Computed properties of Ca4S3 (R-3m)

The starting structure is a calculated one from the Alexandria database (agm005534503).

Method
Structure relaxed by r2SCAN in our DFT code. Relaxed separately: PBEsol (our DFT code) and the machine-learned potential PET-OMat-S.

Computing times, on virtual CPUs of a shared AMD EPYC server
Method | k-points | One run
r2SCAN (our DFT code) | 10×10×10 | 1.8 min on 1 CPU
r2SCAN (VASP) | 10×10×10 | not given
PBEsol (our DFT code) | 10×10×10 | 65 s on 1 CPU
r2SCAN (our DFT code, second run) | 10×10×10 | 48 s on 1 CPU
HSE06 (our DFT code) | 10×10×10 | 62 s on 16 CPUs
PET-OMat-S | n/a | under 1 s on 1 CPU
One run is the wall time to compute the 7-atom cell from scratch, at fixed geometry with those k-points, plus any analysis of its bands, orbitals and charges, which differs between methods.

The formation energy's elemental references include the S8 molecule. The density of states is a broadened average over interpolated bands, and can be 20% or more from the value at the Fermi level itself.

Structure
The crystal is trigonal (R-3m). Its primitive cell in JSON:
{"lattice_angstrom": [[4.0035, 0.0, 0.0], [-2.0017, -3.4671, 0.0], [0.0, 2.3114, -13.1368]], "species": ["S", "S", "S", "Ca", "Ca", "Ca", "Ca"], "fractional": [[0.0, 0.0, 0.0], [0.7506, 0.5012, 0.2518], [0.2494, 0.4988, 0.7482], [0.8744, 0.7489, 0.6233], [0.1256, 0.2511, 0.3767], [0.625, 0.25, 0.875], [0.375, 0.75, 0.125]]}

Properties
Formation energy (eV/atom): r2SCAN gives −2.085, PBEsol gives −1.873, PET-OMat-S gives −1.801
Volume per atom (Å³): r2SCAN gives 26.05, PBEsol gives 25.14, PET-OMat-S gives 26.24
Bulk modulus (GPa): PBEsol gives 46, PET-OMat-S gives 41
Density of states at E_F (states/eV per atom): r2SCAN gives 0.17, PBEsol gives 0.26
Shear modulus (GPa): PBEsol gives 27, PET-OMat-S gives 28
Debye temperature from elasticity (K): PBEsol gives 376, PET-OMat-S gives 382

It has no band gap in r2SCAN, and the states at the Fermi level are mainly Ca d.

Stability
At 0 K, PBEsol finds no imaginary vibration at the zone centre.